Relaxed structures: W2Mo2S7Se

Biaxial strain was applied to W2Mo2S7Se in the (001) plane. Positive strain is tensile. Indices refer to the conventional cell of the ordered crystal (Pm). The atoms and the rest of the lattice relaxed, so that the only stress is the imposed one.

W2Mo2S7Se (Pm), relaxed in r2SCAN+D3(BJ) (VASP):
{"group": "Pm", "cell": {"a": 5.516, "b": 3.185, "c": 12.465, "beta": 90.03}, "sites": [["Mo", "1a", 0.3325, 0, 0.2483], ["Mo", "1b", 0.165, 0.5, 0.754], ["S", "1a", 0.3342, 0, 0.877], ["S", "1a", 0.667, 0, 0.1237], ["S", "1a", 0.6681, 0, 0.3727], ["S", "1b", 0.166, 0.5, 0.3727], ["S", "1b", 0.1664, 0.5, 0.1236], ["S", "1b", 0.8326, 0.5, 0.6299], ["S", "1b", 0.8326, 0.5, 0.8792], ["Se", "1a", 0.333, 0, 0.6165], ["W", "1a", 0.668, 0, 0.7542], ["W", "1b", 0.8346, 0.5, 0.2481]]}

W2Mo2S7Se (Pm), -0.8% biaxial strain in the (001) plane, relaxed in r2SCAN+D3(BJ) (VASP):
{"group": "Pm", "cell": {"a": 5.472, "b": 3.16, "c": 12.503, "beta": 90.03}, "sites": [["Mo", "1a", 0.3325, 0, 0.2483], ["Mo", "1b", 0.1652, 0.5, 0.754], ["S", "1a", 0.3341, 0, 0.8774], ["S", "1a", 0.6668, 0, 0.1234], ["S", "1a", 0.6679, 0, 0.373], ["S", "1b", 0.1661, 0.5, 0.373], ["S", "1b", 0.1664, 0.5, 0.1233], ["S", "1b", 0.8328, 0.5, 0.6296], ["S", "1b", 0.8329, 0.5, 0.8795], ["Se", "1a", 0.3329, 0, 0.6162], ["W", "1a", 0.668, 0, 0.7543], ["W", "1b", 0.8345, 0.5, 0.248]]}

W2Mo2S7Se (Pm), -0.8% biaxial strain in the (001) plane, relaxed in PBE+D3(BJ) (VASP):
{"group": "Pm", "cell": {"a": 5.44, "b": 3.141, "c": 12.237, "beta": 90.03}, "sites": [["Mo", "1a", 0.3329, 0, 0.2485], ["Mo", "1b", 0.1651, 0.5, 0.7541], ["S", "1a", 0.3335, 0, 0.8812], ["S", "1a", 0.6664, 0, 0.1197], ["S", "1a", 0.6678, 0, 0.377], ["S", "1b", 0.1665, 0.5, 0.3768], ["S", "1b", 0.1671, 0.5, 0.1198], ["S", "1b", 0.8331, 0.5, 0.6256], ["S", "1b", 0.8332, 0.5, 0.8832], ["Se", "1a", 0.3323, 0, 0.6117], ["W", "1a", 0.6679, 0, 0.7542], ["W", "1b", 0.8344, 0.5, 0.2482]]}

W2Mo2S7Se (Pm), -1.6% biaxial strain in the (001) plane, relaxed in r2SCAN+D3(BJ) (VASP):
{"group": "Pm", "cell": {"a": 5.428, "b": 3.134, "c": 12.543, "beta": 90.01}, "sites": [["Mo", "1a", 0.3326, 0, 0.2483], ["Mo", "1b", 0.1653, 0.5, 0.754], ["S", "1a", 0.3337, 0, 0.8778], ["S", "1a", 0.6668, 0, 0.1231], ["S", "1a", 0.6677, 0, 0.3732], ["S", "1b", 0.1661, 0.5, 0.3732], ["S", "1b", 0.1667, 0.5, 0.123], ["S", "1b", 0.8329, 0.5, 0.8798], ["S", "1b", 0.833, 0.5, 0.6294], ["Se", "1a", 0.3329, 0, 0.6159], ["W", "1a", 0.6678, 0, 0.7543], ["W", "1b", 0.8344, 0.5, 0.248]]}

W2Mo2S7Se (Pm), -1.6% biaxial strain in the (001) plane, relaxed in PBE+D3(BJ) (VASP):
{"group": "Pm", "cell": {"a": 5.396, "b": 3.116, "c": 12.273, "beta": 90.01}, "sites": [["Mo", "1a", 0.3331, 0, 0.2485], ["Mo", "1b", 0.1651, 0.5, 0.7541], ["S", "1a", 0.3331, 0, 0.8817], ["S", "1a", 0.6665, 0, 0.1193], ["S", "1a", 0.6676, 0, 0.3774], ["S", "1b", 0.1666, 0.5, 0.3771], ["S", "1b", 0.1675, 0.5, 0.1194], ["S", "1b", 0.8331, 0.5, 0.8836], ["S", "1b", 0.8332, 0.5, 0.6253], ["Se", "1a", 0.3322, 0, 0.6113], ["W", "1a", 0.6676, 0, 0.7543], ["W", "1b", 0.8345, 0.5, 0.2481]]}

W2Mo2S7Se (Pm), -2.4% biaxial strain in the (001) plane, relaxed in r2SCAN+D3(BJ) (VASP):
{"group": "Pm", "cell": {"a": 5.384, "b": 3.109, "c": 12.585, "beta": 90.04}, "sites": [["Mo", "1a", 0.3326, 0, 0.2483], ["Mo", "1b", 0.1656, 0.5, 0.7541], ["S", "1a", 0.3338, 0, 0.8782], ["S", "1a", 0.6665, 0, 0.1228], ["S", "1a", 0.6676, 0, 0.3735], ["S", "1b", 0.1663, 0.5, 0.3735], ["S", "1b", 0.1667, 0.5, 0.1227], ["S", "1b", 0.8331, 0.5, 0.6291], ["S", "1b", 0.8332, 0.5, 0.88], ["Se", "1a", 0.3327, 0, 0.6155], ["W", "1a", 0.6677, 0, 0.7543], ["W", "1b", 0.8343, 0.5, 0.248]]}

W2Mo2S7Se (Pm), -2.4% biaxial strain in the (001) plane, relaxed in PBE+D3(BJ) (VASP):
{"group": "Pm", "cell": {"a": 5.352, "b": 3.091, "c": 12.308, "beta": 90.06}, "sites": [["Mo", "1a", 0.3333, 0, 0.2485], ["Mo", "1b", 0.1651, 0.5, 0.7541], ["S", "1a", 0.333, 0, 0.8821], ["S", "1a", 0.6663, 0, 0.1189], ["S", "1a", 0.6679, 0, 0.3777], ["S", "1b", 0.1671, 0.5, 0.3775], ["S", "1b", 0.1675, 0.5, 0.119], ["S", "1b", 0.8329, 0.5, 0.6249], ["S", "1b", 0.8333, 0.5, 0.8839], ["Se", "1a", 0.3317, 0, 0.6109], ["W", "1a", 0.6673, 0, 0.7543], ["W", "1b", 0.8346, 0.5, 0.2481]]}

W2Mo2S7Se (Pm), -2.4% biaxial strain in the (001) plane, other dimensions held, relaxed in r2SCAN+D3(BJ) (VASP):
{"group": "Pm", "cell": {"a": 5.384, "b": 3.109, "c": 12.466, "beta": 90.03}, "sites": [["Mo", "1a", 0.3326, 0, 0.2484], ["Mo", "1b", 0.1656, 0.5, 0.754], ["S", "1a", 0.3338, 0, 0.8793], ["S", "1a", 0.6664, 0, 0.1217], ["S", "1a", 0.6676, 0, 0.3747], ["S", "1b", 0.1662, 0.5, 0.3747], ["S", "1b", 0.1667, 0.5, 0.1217], ["S", "1b", 0.8331, 0.5, 0.6279], ["S", "1b", 0.8332, 0.5, 0.8811], ["Se", "1a", 0.3327, 0, 0.6143], ["W", "1a", 0.6677, 0, 0.7542], ["W", "1b", 0.8342, 0.5, 0.2481]]}

W2Mo2S7Se (Pm), -2.4% biaxial strain in the (001) plane, other dimensions held, relaxed in PBE+D3(BJ) (VASP):
{"group": "Pm", "cell": {"a": 5.352, "b": 3.091, "c": 12.203, "beta": 90.04}, "sites": [["Mo", "1a", 0.3332, 0, 0.2485], ["Mo", "1b", 0.1652, 0.5, 0.7541], ["S", "1a", 0.333, 0, 0.8831], ["S", "1a", 0.6663, 0, 0.1179], ["S", "1a", 0.6679, 0, 0.3788], ["S", "1b", 0.1669, 0.5, 0.3785], ["S", "1b", 0.1676, 0.5, 0.118], ["S", "1b", 0.8331, 0.5, 0.6238], ["S", "1b", 0.8333, 0.5, 0.8849], ["Se", "1a", 0.3318, 0, 0.6099], ["W", "1a", 0.6674, 0, 0.7542], ["W", "1b", 0.8345, 0.5, 0.2482]]}
